Relaxed structures: AlSiTe3

In AlSiTe3, every Si atom was replaced by Ge or Sn. Each began in the structure of AlSiTe3, and the atoms and the lattice relaxed within its symmetry.

AlSiTe3 (P-31m), relaxed in optB86b-vdW (VASP):
{"group": "P-31m", "cell": {"a": 6.883, "c": 7.083}, "sites": [["Al", "2c", "1/3", "2/3", 0], ["Si", "2e", 0, 0, 0.1619], ["Te", "6k", 0, 0.356, 0.2524]]}

AlSiTe3 (P-31m), relaxed in optPBE-vdW (VASP):
{"group": "P-31m", "cell": {"a": 6.958, "c": 7.292}, "sites": [["Al", "2c", "1/3", "2/3", 0], ["Si", "2e", 0, 0, 0.158], ["Te", "6k", 0, 0.3546, 0.2463]]}

AlSiTe3 (P-31m), relaxed in r2SCAN+rVV10+SOC (our DFT code):
{"group": "P-31m", "cell": {"a": 6.868, "c": 7.145}, "sites": [["Al", "2c", "1/3", "2/3", 0], ["Si", "2e", 0, 0, 0.1596], ["Te", "6k", 0, 0.3542, 0.2476]]}

AlSiTe3 (P-31m), relaxed in LDA (CP2K):
{"group": "P-31m", "cell": {"a": 6.794, "c": 7.016}, "sites": [["Al", "2c", "1/3", "2/3", 0], ["Si", "2e", 0, 0, 0.1611], ["Te", "6k", 0, 0.3562, 0.2518]]}

AlGeTe3 (P-31m), relaxed in optB86b-vdW (VASP):
{"group": "P-31m", "cell": {"a": 6.973, "c": 7.116}, "sites": [["Al", "2c", "1/3", "2/3", 0], ["Ge", "2e", 0, 0, 0.1704], ["Te", "6k", 0, 0.3662, 0.2511]]}

AlGeTe3 (P-31m), relaxed in optPBE-vdW (VASP):
{"group": "P-31m", "cell": {"a": 7.044, "c": 7.317}, "sites": [["Al", "2c", "1/3", "2/3", 0], ["Ge", "2e", 0, 0, 0.166], ["Te", "6k", 0, 0.3642, 0.2453]]}

AlGeTe3 (P-31m), relaxed in r2SCAN+rVV10+SOC (our DFT code):
{"group": "P-31m", "cell": {"a": 6.942, "c": 7.162}, "sites": [["Al", "2c", "1/3", "2/3", 0], ["Ge", "2e", 0, 0, 0.1664], ["Te", "6k", 0, 0.3624, 0.247]]}

AlGeTe3 (P-31m), relaxed in LDA (CP2K):
{"group": "P-31m", "cell": {"a": 6.862, "c": 7.035}, "sites": [["Al", "2c", "1/3", "2/3", 0], ["Ge", "2e", 0, 0, 0.1672], ["Te", "6k", 0, 0.3642, 0.2511]]}

AlSnTe3 (P-31m), relaxed in rVV10 (our DFT code):
{"group": "P-31m", "cell": {"a": 7.256, "c": 7.297}, "sites": [["Al", "2c", "1/3", "2/3", 0], ["Sn", "2e", 0, 0, 0.1919], ["Te", "6k", 0, 0.3851, 0.248]]}

AlSnTe3 (P-31m), relaxed in optB86b-vdW (VASP):
{"group": "P-31m", "cell": {"a": 7.16, "c": 7.27}, "sites": [["Al", "2c", "1/3", "2/3", 0], ["Sn", "2e", 0, 0, 0.1897], ["Te", "6k", 0, 0.3858, 0.2464]]}

AlSnTe3 (P-31m), relaxed in optPBE-vdW (VASP):
{"group": "P-31m", "cell": {"a": 7.246, "c": 7.468}, "sites": [["Al", "2c", "1/3", "2/3", 0], ["Sn", "2e", 0, 0, 0.1863], ["Te", "6k", 0, 0.3847, 0.2414]]}

AlSnTe3 (P-31m), relaxed in r2SCAN+rVV10+SOC (our DFT code):
{"group": "P-31m", "cell": {"a": 7.142, "c": 7.312}, "sites": [["Al", "2c", "1/3", "2/3", 0], ["Sn", "2e", 0, 0, 0.1869], ["Te", "6k", 0, 0.383, 0.243]]}

AlSnTe3 (P-31m), relaxed in LDA (CP2K):
{"group": "P-31m", "cell": {"a": 7.05, "c": 7.2}, "sites": [["Al", "2c", "1/3", "2/3", 0], ["Sn", "2e", 0, 0, 0.1859], ["Te", "6k", 0, 0.384, 0.2465]]}

AlGeTe3 (P-31m), held on the lattice of AlSiTe3, relaxed in r2SCAN+rVV10 (our DFT code):
{"group": "P-31m", "cell": {"a": 6.863, "c": 7.149}, "sites": [["Al", "2c", "1/3", "2/3", 0], ["Ge", "2e", 0, 0, 0.1663], ["Te", "6k", 0, 0.3637, 0.2489]]}

AlGeTe3 (P-31m), held on the lattice of AlSiTe3, relaxed in rVV10 (our DFT code):
{"group": "P-31m", "cell": {"a": 6.967, "c": 7.119}, "sites": [["Al", "2c", "1/3", "2/3", 0], ["Ge", "2e", 0, 0, 0.171], ["Te", "6k", 0, 0.3661, 0.2548]]}

AlGeTe3 (P-31m), held on the lattice of AlSiTe3, relaxed in optB86b-vdW (VASP):
{"group": "P-31m", "cell": {"a": 6.884, "c": 7.083}, "sites": [["Al", "2c", "1/3", "2/3", 0], ["Ge", "2e", 0, 0, 0.1707], ["Te", "6k", 0, 0.3679, 0.254]]}

AlGeTe3 (P-31m), held on the lattice of AlSiTe3, relaxed in optPBE-vdW (VASP):
{"group": "P-31m", "cell": {"a": 6.958, "c": 7.292}, "sites": [["Al", "2c", "1/3", "2/3", 0], ["Ge", "2e", 0, 0, 0.1662], ["Te", "6k", 0, 0.3658, 0.2477]]}

AlGeTe3 (P-31m), held on the lattice of AlSiTe3, relaxed in r2SCAN+rVV10+SOC (our DFT code):
{"group": "P-31m", "cell": {"a": 6.868, "c": 7.146}, "sites": [["Al", "2c", "1/3", "2/3", 0], ["Ge", "2e", 0, 0, 0.1665], ["Te", "6k", 0, 0.3639, 0.249]]}

AlGeTe3 (P-31m), held on the lattice of AlSiTe3, relaxed in LDA (CP2K):
{"group": "P-31m", "cell": {"a": 6.795, "c": 7.015}, "sites": [["Al", "2c", "1/3", "2/3", 0], ["Ge", "2e", 0, 0, 0.1673], ["Te", "6k", 0, 0.3655, 0.2532]]}
